Cubic PbSiCl6 from first principles

This crystal was derived from BaSiF6 (Fm-3m) by replacing F by Cl, then replacing Ba by Pb.

How was it computed?
Structure relaxed by HSE06 in our DFT code. Also run on that structure: the hybrid HSEsol+SOC (our DFT code). Relaxed separately: r2SCAN (our DFT code).

Computing times, on virtual CPUs of a shared AMD EPYC server
Method | k-points | One run
HSE06 (our DFT code) | 5×5×5 | 24 s on 4 CPUs
HSE06 (VASP) | 3×3×3 | not given
r2SCAN (our DFT code) | 5×5×5 | 20 s on 1 CPU
GLLB-SC (GPAW) | 5×5×5 | not given
TASK (VASP) | 5×5×5 | not given
HSEsol+SOC (our DFT code) | 3×3×3 | 98 s on 2 CPUs
One run is the wall time to compute the 8-atom cell from scratch, at fixed geometry with those k-points, plus any analysis of its bands, orbitals and charges, which differs between methods. Semilocal runs correct the energies, forces and stresses of HSE06 (VASP) and HSEsol+SOC (our DFT code) for a coarse k-mesh, and a single run's time leaves them out.

A machine-learned potential finds that this structure, once disturbed, distorts and gains at least 98 meV per atom. HSEsol is HSE06's screened hybrid on PBEsol in place of PBE.

Where are the atoms?
data_PbSiCl6
_symmetry_space_group_name_H-M 'Fm-3m'
_symmetry_Int_Tables_number 225
_cell_length_a 10.168
_cell_length_b 10.168
_cell_length_c 10.168
_cell_angle_alpha 90
_cell_angle_beta 90
_cell_angle_gamma 90
loop_
_atom_site_label
_atom_site_fract_x
_atom_site_fract_y
_atom_site_fract_z
Cl1 0 0 0.2822
Si1 0 0 0.5
Pb1 0 0 0

Si has 6 Cl at 2.21 Å; Pb has 6 Cl at 2.87 Å.

What does the calculation predict?
Band gap (eV): HSE06 gives 2.97, r2SCAN gives 2.23, HSEsol+SOC gives 2.65
Formation energy (eV/atom): HSE06 gives −0.991, r2SCAN gives −1.092
Volume per atom (Å³): HSE06 gives 32.85, r2SCAN gives 32.71
Harmonic-mean electron mass (m_e): HSE06 gives 0.338, r2SCAN gives 0.343, HSEsol+SOC gives 0.369

In HSE06 the gap is indirect; the valence edge is mainly Cl p. GLLB-SC in the program GPAW disagrees on the band gap, giving 4.07 eV. Local-orbital LDA in the program SIESTA disagrees on the band gap, giving 1.40 eV.

What is known of its stability?
At 0 K, the machine-learned potential PET-MAD-S 1.6 finds it unstable, with imaginary vibration at the zone centre (down to 62i cm⁻¹).